Relaxed structures from a DFT study of W on Zr's site in Pb2ZrTiO6 (R3m)

They can include metastable forms and reference structures, such as a clean host or a free molecule. Learned potentials proposed many of the starting structures, and made any amorphous part.

A periodic cell (O36Pb12Ti6WZr5, charge +2), relaxed in HSE06:
60
Lattice="5.7339 -6.621 -4.7477 -2.867 8.2762 -4.7477 5.7339 6.621 4.7477" pbc="T T T"
O 4.376 2.512 -7.784
Ti 2.793 1.612 -6.188
O 5.742 -1.682 -5.323
O 4.298 0.84 -5.346
O 2.879 3.293 -5.333
O 1.424 5.827 -5.312
O 4.314 5.791 -5.341
O 7.143 5.798 -5.323
Pb 5.724 3.305 -4.777
Pb 2.888 -1.654 -4.732
Pb 0.009 3.329 -4.715
Zr 5.748 0.01 -3.863
Zr 2.875 4.971 -3.872
Zr 8.593 4.97 -3.871
O 1.353 9.136 -3.024
O 4.217 -0.86 -2.865
O 7.25 -0.943 -2.889
O 5.727 1.755 -2.862
O 1.353 4.085 -2.866
O 4.379 4.105 -2.853
O 8.614 6.746 -2.888
O 2.857 6.752 -2.89
O 4.165 9.088 -2.868
O 7.291 9.065 -2.87
O 7.082 4.1 -2.835
Pb 2.889 1.675 -2.47
Pb 5.699 -3.264 -2.418
Pb 8.612 1.804 -2.413
Pb 5.746 6.497 -2.423
Pb -0.006 6.563 -2.413
Ti 2.873 -1.634 -1.467
Ti 8.601 -1.573 -1.456
Ti 0.012 3.287 -1.466
Ti 5.735 3.296 -1.47
Ti 2.941 8.239 -1.45
O 2.862 0.082 -0.552
O 5.708 4.944 -0.563
O 1.445 7.445 -0.597
O 2.839 9.916 -0.576
O 8.583 -0.012 -0.53
O 4.238 2.436 -0.544
O 1.49 2.451 -0.543
O 7.145 2.486 -0.55
O 10.048 2.482 -0.547
O 4.278 7.433 -0.534
O 7.177 7.425 -0.533
O 4.32 12.433 -0.548
Pb 5.798 -0.013 -0.052
Pb 2.851 5.006 -0.056
Pb 11.422 -0.026 -0.039
W 2.871 1.645 0.809
Zr 8.608 1.663 0.939
Zr 5.722 6.592 0.936
O 2.86 3.213 1.718
O 8.606 3.413 1.913
O 4.198 5.669 1.879
O 7.238 5.727 1.91
O 5.728 8.353 1.904
O 4.358 10.681 1.897
Pb 5.799 3.335 2.337

A periodic cell (O36Pb12Ti6WZr5, charge +1, net moment 1 μB), relaxed in HSE06:
60
Lattice="5.7339 -6.621 -4.7477 -2.867 8.2762 -4.7477 5.7339 6.621 4.7477" pbc="T T T"
O 4.436 2.507 -7.728
Ti 2.764 1.594 -6.209
O 5.68 -1.657 -5.309
O 4.289 0.848 -5.349
O 2.932 3.298 -5.334
O 1.494 5.825 -5.331
O 4.39 5.763 -5.301
O 7.213 5.815 -5.321
Pb 5.606 3.306 -4.812
Pb 2.97 -1.645 -4.734
Zr 5.82 -0.004 -3.883
Zr 2.801 4.931 -3.884
Zr 8.536 4.984 -3.867
O 1.519 9.162 -2.971
O 4.222 -0.779 -2.893
O 5.632 1.757 -2.872
O 4.377 4.14 -2.869
O 2.924 6.714 -2.882
O 8.664 6.761 -2.882
O 7.342 9.109 -2.885
O 7.272 -0.921 -2.843
O 1.309 4.097 -2.838
O 7.086 4.064 -2.821
O 4.248 9.046 -2.831
Pb 3.078 1.534 -2.494
Pb 5.473 6.517 -2.473
Pb 5.629 -3.334 -2.44
Pb 8.726 1.836 -2.435
Pb -0.109 6.56 -2.428
Ti 2.824 -1.671 -1.465
Ti 8.566 -1.6 -1.475
Ti 0.082 3.274 -1.454
Ti 5.775 3.303 -1.488
Ti 2.869 8.28 -1.465
O 4.257 2.45 -0.559
O 10.056 2.479 -0.559
O 5.657 4.934 -0.554
O 1.423 7.485 -0.596
O 2.965 0.024 -0.533
O 8.688 -0.038 -0.509
O 1.454 2.515 -0.46
O 7.149 2.477 -0.536
O 7.191 7.445 -0.513
O 4.268 7.451 -0.542
O 2.891 9.921 -0.546
O 4.403 12.414 -0.481
Pb 11.305 -0.047 -0.089
Pb 5.672 -0.029 -0.02
Pb 2.944 4.896 -0.018
Pb 5.606 9.934 0.011
W 2.853 1.618 0.794
Zr 8.58 1.661 0.918
Zr 5.759 6.595 0.917
O 3.035 3.288 1.777
O 8.725 3.418 1.906
O 4.246 5.689 1.882
O 7.26 5.725 1.932
O 5.677 8.351 1.919
O 4.317 10.67 1.885
Pb 5.528 3.257 2.262

A periodic cell (O36Pb12Ti6WZr5, net moment 2 μB), relaxed in HSE06:
60
Lattice="5.7339 -6.621 -4.7477 -2.867 8.2762 -4.7477 5.7339 6.621 4.7477" pbc="T T T"
O 4.194 2.44 -7.602
Ti 2.947 1.703 -6.265
O 5.758 -1.717 -5.28
O 4.295 0.824 -5.299
O 2.799 3.29 -5.267
O 1.379 5.826 -5.267
O 4.28 5.765 -5.316
O 7.097 5.766 -5.318
Pb 0.175 3.289 -4.779
Pb 5.866 3.373 -4.785
Zr 5.708 0.027 -3.868
Zr 8.693 4.951 -3.895
Zr 2.928 4.97 -3.847
O 7.201 -0.97 -2.888
O 1.369 4.097 -2.863
O 7.111 4.115 -2.904
O 2.807 6.748 -2.869
O 8.536 6.693 -2.885
O 1.327 8.999 -2.944
O 7.2 9.028 -2.855
O 4.123 9.132 -2.886
O 4.21 -0.873 -2.845
O 5.79 1.739 -2.84
O 4.38 4.074 -2.821
Pb 5.894 -3.235 -2.457
Pb 2.666 1.589 -2.509
Pb 6.02 6.564 -2.459
Pb 0.156 6.762 -2.461
Pb 8.532 1.798 -2.41
Ti 2.907 -1.65 -1.484
Ti 8.624 -1.611 -1.473
Ti -0.004 3.335 -1.483
Ti 5.652 3.279 -1.471
Ti 2.942 8.245 -1.481
O 10.045 2.433 -0.567
O 7.189 2.495 -0.583
O 5.778 4.964 -0.561
O 1.441 7.422 -0.57
O 7.188 7.431 -0.569
O 2.758 9.925 -0.609
O 4.269 12.411 -0.591
O 2.771 0.025 -0.538
O 8.532 -0.039 -0.54
O 1.432 2.437 -0.541
O 4.35 2.482 -0.452
O 4.272 7.499 -0.524
Pb 0.037 0.038 -0.008
Pb 5.755 0.041 -0.017
Pb 2.801 4.942 0.003
Pb 8.543 5 -0.014
W 2.861 1.653 0.781
Zr 8.616 1.68 0.891
Zr 5.698 6.591 0.86
O 2.755 3.284 1.809
O 8.529 3.419 1.89
O 4.187 5.705 1.882
O 7.249 5.789 1.868
O 5.871 8.346 1.862
O 4.365 10.614 1.896
Pb 5.8 3.288 2.303

A periodic cell (O36Pb12Ti6WZr5), relaxed in HSE06:
60
Lattice="5.7339 -6.621 -4.7477 -2.867 8.2762 -4.7477 5.7339 6.621 4.7477" pbc="T T T"
O 4.48 2.541 -7.675
O 2.993 0.144 -7.626
O 1.647 2.501 -7.63
Ti 2.784 1.588 -6.234
O 5.708 -1.633 -5.284
O 4.324 0.885 -5.341
O 2.981 3.303 -5.345
O 1.502 5.804 -5.325
O 4.404 5.785 -5.258
O 7.281 5.871 -5.288
Pb 5.515 3.229 -4.843
Pb 2.973 -1.706 -4.721
Zr 5.8 -0.018 -3.887
Zr 2.777 4.914 -3.887
Zr 8.51 4.932 -3.847
O 4.218 -0.804 -2.886
O 4.353 4.113 -2.862
O 2.925 6.697 -2.872
O 1.607 9.18 -2.861
O 7.276 -0.848 -2.822
O 5.591 1.752 -2.843
O 1.354 4.056 -2.814
O 7.08 4.066 -2.773
O 4.298 9.003 -2.85
Pb 5.576 -3.384 -2.468
Pb -0.21 6.478 -2.481
Pb 5.399 6.578 -2.489
Pb 3.052 1.586 -2.446
Pb 8.763 1.557 -2.417
Ti 8.561 -1.747 -1.551
Ti 2.839 -1.624 -1.457
Ti 5.806 3.314 -1.51
Ti 2.773 8.31 -1.525
Ti 0.089 3.265 -1.448
O 8.753 0.003 -0.564
O 10.035 2.522 -0.559
O 4.305 7.446 -0.572
O 2.985 0.01 -0.514
O 1.434 2.52 -0.451
O 4.217 2.465 -0.485
O 7.108 2.453 -0.512
O 5.647 4.921 -0.543
O 1.45 7.532 -0.527
O 7.221 7.458 -0.524
O 2.978 9.957 -0.515
O 4.389 12.447 -0.497
Pb 11.312 -0.125 -0.136
Pb 5.672 -0.028 -0.028
Pb 2.97 4.916 -0.039
Pb 5.513 9.916 -0.021
W 2.877 1.651 0.82
Zr 8.599 1.623 0.867
Zr 5.766 6.609 0.859
O 3.017 3.382 1.906
O 8.727 3.392 1.884
O 4.251 5.75 1.859
O 7.252 5.732 1.906
O 5.64 8.351 1.903
O 4.398 10.806 1.877
Pb 5.635 3.301 2.311

A periodic cell (O36Pb12Ti6WZr5, charge +2), relaxed in DD-RSH-CAM:
60
Lattice="5.7339 -6.621 -4.7477 -2.867 8.2762 -4.7477 5.7339 6.621 4.7477" pbc="T T T"
O 4.378 2.509 -7.816
Ti 2.779 1.604 -6.178
O 4.294 0.843 -5.351
O 5.748 -1.681 -5.329
O 2.882 3.287 -5.338
O 1.422 5.829 -5.322
O 4.314 5.798 -5.348
O 7.14 5.801 -5.326
Pb 5.723 3.306 -4.758
Pb 2.895 -1.651 -4.71
Pb 0.007 3.329 -4.7
Zr 5.754 0.009 -3.857
Zr 2.871 4.974 -3.867
Zr 8.594 4.973 -3.867
O 1.356 9.136 -3.054
O 4.223 -0.864 -2.877
O 7.255 -0.935 -2.883
O 5.728 1.755 -2.874
O 1.349 4.089 -2.882
O 4.381 4.113 -2.87
O 2.859 6.75 -2.887
O 8.607 6.745 -2.885
O 4.166 9.084 -2.864
O 7.293 9.064 -2.866
O 7.085 4.099 -2.84
Pb 2.887 1.672 -2.452
Pb 5.71 -3.27 -2.393
Pb 8.614 1.81 -2.391
Pb 5.739 6.484 -2.402
Pb -0.005 6.576 -2.38
Ti 2.872 -1.635 -1.476
Ti 0.016 3.293 -1.467
Ti 5.731 3.294 -1.48
Ti 8.602 -1.557 -1.445
Ti 2.955 8.229 -1.439
O 2.864 0.078 -0.577
O 4.239 2.435 -0.572
O 1.488 2.45 -0.569
O 7.141 2.487 -0.558
O 10.05 2.487 -0.552
O 5.705 4.938 -0.569
O 1.449 7.448 -0.604
O 2.842 9.909 -0.581
O 4.32 12.437 -0.554
O 8.587 -0.007 -0.525
O 4.281 7.423 -0.532
O 7.17 7.422 -0.532
Pb 5.799 -0.018 -0.029
Pb 11.422 -0.022 -0.018
Pb 2.845 5.007 -0.033
W 2.873 1.644 0.791
Zr 5.718 6.592 0.949
Zr 8.609 1.659 0.952
O 2.862 3.213 1.684
O 8.603 3.414 1.907
O 4.196 5.671 1.888
O 7.236 5.725 1.898
O 5.723 8.358 1.894
O 4.357 10.681 1.889
Pb 5.787 3.326 2.368

A periodic cell (O36Pb12Ti6WZr5, charge +1, net moment 1 μB), relaxed in DD-RSH-CAM:
60
Lattice="5.7339 -6.621 -4.7477 -2.867 8.2762 -4.7477 5.7339 6.621 4.7477" pbc="T T T"
O 4.442 2.509 -7.768
Ti 2.745 1.582 -6.198
O 4.287 0.855 -5.364
O 5.698 -1.655 -5.322
O 2.924 3.293 -5.347
O 1.48 5.815 -5.336
O 4.381 5.769 -5.316
O 7.202 5.815 -5.323
Pb 5.602 3.304 -4.792
Pb 2.805 8.249 -4.754
Pb 2.981 -1.653 -4.712
Zr 5.832 -0.007 -3.874
Zr 2.791 4.927 -3.878
Zr 8.528 4.985 -3.865
O 1.521 9.162 -2.987
O 7.289 -0.923 -2.85
O 4.238 -0.792 -2.912
O 5.644 1.755 -2.884
O 1.301 4.094 -2.853
O 4.376 4.14 -2.887
O 2.918 6.711 -2.891
O 8.645 6.762 -2.882
O 7.336 9.105 -2.88
O 7.078 4.062 -2.826
O 4.242 9.044 -2.841
Pb 3.086 1.528 -2.474
Pb 5.637 -3.332 -2.41
Pb 8.736 1.838 -2.405
Pb 5.471 6.511 -2.44
Pb -0.108 6.567 -2.398
Ti 2.813 -1.673 -1.463
Ti 8.565 -1.589 -1.464
Ti 0.09 3.275 -1.452
Ti 5.776 3.302 -1.49
Ti 2.873 8.275 -1.462
O 2.979 0.03 -0.555
O 4.262 2.444 -0.571
O 10.061 2.481 -0.559
O 5.659 4.931 -0.56
O 1.423 7.485 -0.606
O 4.267 7.454 -0.552
O 2.875 9.916 -0.558
O 8.691 -0.033 -0.509
O 1.467 2.522 -0.483
O 7.152 2.484 -0.544
O 7.181 7.441 -0.506
O 4.392 12.428 -0.482
Pb 11.31 -0.043 -0.061
Pb 2.954 4.899 0
Pb 5.603 9.938 0.036
W 2.863 1.621 0.789
Zr 8.575 1.664 0.93
Zr 5.755 6.591 0.93
O 3.05 3.286 1.754
O 8.716 3.421 1.904
O 4.248 5.694 1.888
O 7.269 5.739 1.917
O 5.673 8.349 1.909
O 4.309 10.674 1.871
Pb 5.518 3.249 2.289

A periodic cell (O36Pb12Ti6WZr5, net moment 2 μB), relaxed in DD-RSH-CAM:
60
Lattice="5.7339 -6.621 -4.7477 -2.867 8.2762 -4.7477 5.7339 6.621 4.7477" pbc="T T T"
O 4.185 2.42 -7.61
Ti 2.943 1.703 -6.243
O 5.769 -1.721 -5.287
O 4.291 0.827 -5.309
O 2.82 3.294 -5.284
O 1.378 5.83 -5.277
O 4.284 5.777 -5.326
O 7.099 5.758 -5.339
Pb 5.873 3.373 -4.761
Pb 0.178 3.275 -4.744
Zr 5.707 0.025 -3.858
Zr 8.701 4.96 -3.888
Zr 2.931 4.975 -3.837
O 1.33 9.003 -2.968
O 4.201 -0.876 -2.856
O 7.209 -0.946 -2.886
O 1.382 4.074 -2.874
O 7.135 4.097 -2.917
O 2.803 6.749 -2.863
O 8.524 6.692 -2.888
O 7.203 9.034 -2.863
O 4.133 9.112 -2.88
O 5.785 1.744 -2.848
O 4.405 4.09 -2.837
Pb 2.647 1.576 -2.479
Pb 5.925 -3.255 -2.434
Pb 8.522 1.802 -2.387
Pb 6.032 6.569 -2.44
Pb 0.155 6.817 -2.445
Ti 2.907 -1.671 -1.484
Ti 8.625 -1.592 -1.464
Ti -0.027 3.348 -1.485
Ti 5.656 3.281 -1.472
Ti 2.954 8.238 -1.469
O 2.773 0.01 -0.567
O 1.409 2.422 -0.574
O 7.178 2.487 -0.589
O 10.032 2.459 -0.575
O 5.788 4.962 -0.581
O 1.433 7.449 -0.58
O 7.187 7.444 -0.579
O 2.792 9.925 -0.615
O 4.273 12.409 -0.6
O 8.56 -0.035 -0.545
O 4.348 2.499 -0.477
O 4.27 7.486 -0.528
Pb 0.036 0.05 0.023
Pb 5.723 0.051 0.017
Pb 2.793 4.915 0.028
Pb 8.552 4.995 0.019
W 2.849 1.648 0.755
Zr 8.609 1.677 0.903
Zr 5.688 6.579 0.866
O 2.72 3.286 1.784
O 8.532 3.421 1.884
O 4.185 5.679 1.879
O 7.246 5.791 1.855
O 5.851 8.336 1.851
O 4.385 10.631 1.89
Pb 5.779 3.282 2.339

A periodic cell (O36Pb12Ti6WZr5), relaxed in DD-RSH-CAM:
60
Lattice="5.7339 -6.621 -4.7477 -2.867 8.2762 -4.7477 5.7339 6.621 4.7477" pbc="T T T"
O 4.489 2.554 -7.708
O 2.985 0.148 -7.625
O 1.645 2.494 -7.634
Ti 2.771 1.589 -6.231
O 4.317 0.893 -5.353
O 5.698 -1.627 -5.303
O 2.974 3.301 -5.348
O 1.497 5.79 -5.338
O 4.402 5.78 -5.281
O 7.274 5.872 -5.294
Pb 5.498 3.219 -4.819
Pb 2.975 -1.71 -4.697
Pb 2.791 8.262 -4.732
Zr 5.808 -0.017 -3.878
Zr 2.774 4.918 -3.877
Zr 8.5 4.94 -3.839
O 4.234 -0.82 -2.904
O 4.346 4.102 -2.87
O 2.93 6.695 -2.871
O 4.308 9.005 -2.853
O 1.623 9.177 -2.862
O 7.282 -0.86 -2.829
O 5.594 1.75 -2.846
O 1.334 4.071 -2.832
O 7.068 4.071 -2.778
Pb -0.221 6.492 -2.46
Pb 5.387 6.578 -2.47
Pb 5.582 -3.393 -2.447
Pb 3.05 1.569 -2.408
Pb 8.774 1.557 -2.395
Ti 8.564 -1.743 -1.544
Ti 2.84 -1.633 -1.458
Ti 5.816 3.313 -1.508
Ti 2.772 8.314 -1.513
Ti 0.093 3.271 -1.449
O 8.751 -0.001 -0.571
O 10.043 2.514 -0.575
O 5.639 4.92 -0.551
O 4.296 7.451 -0.582
O 2.996 -0.006 -0.542
O 1.437 2.539 -0.484
O 4.235 2.459 -0.491
O 7.119 2.457 -0.521
O 1.452 7.526 -0.536
O 7.216 7.459 -0.532
O 2.962 9.958 -0.519
O 4.388 12.445 -0.515
Pb 11.32 -0.123 -0.103
Pb 2.974 4.896 0.001
Pb 5.512 9.92 0.001
W 2.887 1.657 0.805
Zr 8.603 1.621 0.876
Zr 5.775 6.612 0.869
O 3.044 3.4 1.902
O 8.73 3.392 1.874
O 7.267 5.733 1.897
O 4.258 5.775 1.86
O 5.642 8.362 1.892
O 4.383 10.803 1.864
Pb 5.61 3.281 2.328

A periodic cell (O36Pb12Ti6WZr5, charge +1, atomic moments summing to 0.9 μB), relaxed in r2SCAN:
60
Lattice="5.7339 -6.621 -4.7477 -2.867 8.2762 -4.7477 5.7339 6.621 4.7477" pbc="T T T"
O 4.374 2.378 -7.697
Ti 2.832 1.634 -6.231
O 5.716 -1.686 -5.282
O 4.301 0.806 -5.303
O 2.927 3.301 -5.326
O 4.346 5.723 -5.327
O 7.157 5.74 -5.338
O 1.446 5.813 -5.301
Pb 2.91 -1.625 -4.794
Pb 5.685 3.365 -4.812
Zr 5.762 0.015 -3.868
Zr 2.857 4.972 -3.878
Zr 8.579 4.998 -3.879
O 7.248 -0.986 -2.865
O 2.912 6.72 -2.878
O 8.629 6.733 -2.857
O 1.418 9.022 -2.923
O 4.219 9.067 -2.85
O 7.307 9.084 -2.862
O 4.209 -0.848 -2.85
O 5.668 1.733 -2.827
O 7.111 4.038 -2.84
O 1.365 4.055 -2.839
O 4.379 4.091 -2.84
Pb 2.956 1.652 -2.467
Pb 8.654 1.891 -2.452
Pb -0.046 6.719 -2.454
Pb 5.744 -3.268 -2.448
Pb 5.648 6.619 -2.435
Ti 2.883 -1.645 -1.497
Ti 8.605 -1.575 -1.47
Ti 0.061 3.313 -1.463
Ti 5.732 3.301 -1.483
Ti 2.866 8.297 -1.519
O 10.023 2.474 -0.553
O 5.717 4.962 -0.563
O 2.861 9.919 -0.576
O 8.595 -0.041 -0.498
O 2.884 0.07 -0.52
O 1.434 2.42 -0.463
O 4.312 2.415 -0.48
O 7.177 2.468 -0.536
O 1.465 7.388 -0.549
O 4.27 7.42 -0.548
O 7.183 7.456 -0.526
O 4.323 12.429 -0.536
Pb 5.764 0.069 -0.055
Pb 2.871 5.108 -0.11
Pb 0.038 0.067 -0.042
Pb 5.711 9.948 0.007
W 2.889 1.669 0.823
Zr 8.627 1.678 0.902
Zr 5.733 6.615 0.903
O 2.884 3.201 1.781
O 8.618 3.427 1.913
O 4.213 5.641 1.869
O 7.236 5.726 1.912
O 5.715 8.353 1.91
O 4.339 10.655 1.888
Pb 5.77 3.391 2.299
